Relaxed structures: BiSb3Se2Te4

A uniaxial stress strained a sheet of BiSb3Se2Te4 in its plane, at right angles to a shortest lattice vector. Positive strain is tensile. The atoms and the rest of the lattice relaxed, so that the only stress is the imposed one.

A sheet of BiSb3Se2Te4, relaxed in PBEsol (GPAW):
10
Lattice="7.2418 0 0 0 4.1741 0 0 0 20.0939" pbc="T T F"
Te 2.35 0 6.503
Te 6.108 2.087 6.537
Sb 0.021 0 8.277
Bi 3.622 2.087 8.285
Se 4.848 0 10.114
Se 1.192 2.087 10.088
Sb 2.413 0 11.838
Sb 6.034 2.087 11.888
Te 0.013 0 13.592
Te 3.613 2.087 13.574

A sheet of BiSb3Se2Te4, relaxed in PBE (CP2K):
10
Lattice="7.4163 0 0 0 4.2753 0 0 0 20.0939" pbc="T T F"
Te 2.42 0 6.457
Te 6.241 2.138 6.484
Sb 0.023 0 8.234
Bi 3.708 2.138 8.262
Se 4.957 0 10.111
Se 1.228 2.138 10.085
Sb 2.474 0 11.866
Sb 6.178 2.138 11.922
Te 0.009 0 13.645
Te 3.704 2.138 13.628

A sheet of BiSb3Se2Te4, -0.8% uniaxial strain in its plane, at right angles to a shortest lattice vector, relaxed in PBEsol (GPAW):
10
Lattice="7.1821 0 0 0 4.1821 0 0 0 20.0939" pbc="T T F"
Te 2.352 0 6.491
Te 6.073 2.091 6.525
Sb 0.03 0 8.269
Bi 3.603 2.091 8.28
Se 4.81 0 10.116
Se 1.18 2.091 10.087
Sb 2.383 0 11.843
Sb 5.975 2.091 11.896
Te 7.179 0 13.605
Te 3.564 2.091 13.585

A sheet of BiSb3Se2Te4, -0.8% uniaxial strain in its plane, at right angles to a shortest lattice vector, relaxed in PBE (CP2K):
10
Lattice="7.3583 0 0 0 4.2831 0 0 0 20.0939" pbc="T T F"
Te 2.42 0 6.447
Te 6.206 2.142 6.473
Sb 0.031 0 8.227
Bi 3.688 2.142 8.258
Se 4.92 0 10.112
Se 1.216 2.142 10.084
Sb 2.446 0 11.871
Sb 6.121 2.142 11.929
Te 3.658 2.142 13.638
Te 7.353 0 13.657

A sheet of BiSb3Se2Te4, +0.8% uniaxial strain in its plane, at right angles to a shortest lattice vector, relaxed in PBEsol (GPAW):
10
Lattice="7.298 0 0 0 4.167 0 0 0 20.0939" pbc="T T F"
Te 2.35 0 6.514
Te 6.141 2.083 6.55
Sb 0.012 0 8.285
Bi 3.641 2.083 8.29
Se 4.884 0 10.113
Se 1.204 2.083 10.089
Sb 2.442 0 11.833
Sb 6.09 2.083 11.881
Te 0.028 0 13.58
Te 3.658 2.083 13.563

A sheet of BiSb3Se2Te4, +0.8% uniaxial strain in its plane, at right angles to a shortest lattice vector, relaxed in PBE (CP2K):
10
Lattice="7.477 0 0 0 4.2687 0 0 0 20.0939" pbc="T T F"
Te 2.422 0 6.469
Te 6.28 2.134 6.497
Sb 0.017 0 8.24
Bi 3.73 2.134 8.267
Se 4.993 0 10.111
Se 1.241 2.134 10.085
Sb 2.504 0 11.861
Sb 6.236 2.134 11.917
Te 0.022 0 13.633
Te 3.751 2.134 13.617

A sheet of BiSb3Se2Te4, +1.6% uniaxial strain in its plane, at right angles to a shortest lattice vector, relaxed in PBEsol (GPAW):
10
Lattice="7.3559 0 0 0 4.16 0 0 0 20.0939" pbc="T T F"
Te 2.349 0 6.526
Te 6.176 2.08 6.562
Sb 0.004 0 8.293
Bi 3.661 2.08 8.295
Se 4.92 0 10.112
Se 1.216 2.08 10.089
Sb 2.471 0 11.827
Sb 6.146 2.08 11.874
Te 0.042 0 13.567
Te 3.704 2.08 13.552

A sheet of BiSb3Se2Te4, +1.6% uniaxial strain in its plane, at right angles to a shortest lattice vector, relaxed in PBE (CP2K):
10
Lattice="7.5363 0 0 0 4.2618 0 0 0 20.0939" pbc="T T F"
Te 2.423 0 6.479
Te 6.317 2.131 6.508
Sb 0.011 0 8.246
Bi 3.751 2.131 8.272
Se 5.028 0 10.11
Se 1.255 2.131 10.085
Sb 2.534 0 11.855
Sb 6.292 2.131 11.912
Te 0.035 0 13.622
Te 3.797 2.131 13.607

A sheet of BiSb3Se2Te4, +1.6% uniaxial strain in its plane, at right angles to a shortest lattice vector, other dimensions held, relaxed in PBEsol (GPAW):
10
Lattice="7.3559 0 0 0 4.1749 0 0 0 20.0939" pbc="T T F"
Te 2.355 0 6.533
Te 6.183 2.087 6.569
Sb 0.008 0 8.296
Bi 3.664 2.087 8.298
Se 4.92 0 10.112
Se 1.216 2.087 10.089
Sb 2.468 0 11.823
Sb 6.143 2.087 11.87
Te 3.699 2.087 13.545
Te 0.036 0 13.56

A sheet of BiSb3Se2Te4, +1.6% uniaxial strain in its plane, at right angles to a shortest lattice vector, other dimensions held, relaxed in PBE (CP2K):
10
Lattice="7.5363 0 0 0 4.2744 0 0 0 20.0939" pbc="T T F"
Te 2.427 0 6.484
Te 6.322 2.137 6.514
Sb 0.013 0 8.249
Bi 3.753 2.137 8.275
Se 5.028 0 10.11
Se 1.256 2.137 10.085
Sb 2.532 0 11.852
Sb 6.29 2.137 11.909
Te 0.03 0 13.617
Te 3.793 2.137 13.602
